Relaxed structures: InGaSSe

Sheets with different numbers of (0001) layers were taken from layered InGaSSe, stacked as in the bulk. Indices refer to the conventional cell of the ordered crystal (P63mc). Each sheet stands free in vacuum, and its atoms and in-plane lattice relaxed.

A sheet of InGaSSe (P63mc), 1 layer, relaxed in PBE+D3(BJ) (GPAW):
4
Lattice="3.7984 0 0 -1.8992 3.2895 0 0 0 18.037" pbc="T T F"
Se 0 2.193 6.498
In 1.899 1.097 7.912
Ga 1.899 1.097 10.531
S 0 2.193 11.55

A sheet of InGaSSe (P63mc), 2 layers, relaxed in PBE+D3(BJ) (GPAW):
8
Lattice="3.7993 0 0 -1.8996 3.2903 0 0 0 26.1298" pbc="T T F"
Se 0 2.194 6.49
In 1.9 1.097 7.903
Ga 1.9 1.097 10.521
S 0 2.194 11.535
Se 1.9 1.097 14.605
In 0 2.194 16.014
Ga 0 2.194 18.633
S 1.9 1.097 19.65

A sheet of InGaSSe (P63mc), 4 layers, relaxed in PBE+D3(BJ) (GPAW):
16
Lattice="3.801 0 0 -1.9005 3.2918 0 0 0 42.3153" pbc="T T F"
Se 0 2.195 6.529
In 1.901 1.097 7.94
Ga 1.901 1.097 10.557
S 0 2.195 11.57
Se 1.901 1.097 14.613
In 0 2.195 16.02
Ga 0 2.195 18.635
S 1.901 1.097 19.646
Se 0 2.195 22.679
In 1.901 1.097 24.085
Ga 1.901 1.097 26.7
S 0 2.195 27.711
Se 1.901 1.097 30.757
In 0 2.195 32.164
Ga 0 2.195 34.782
S 1.901 1.097 35.798
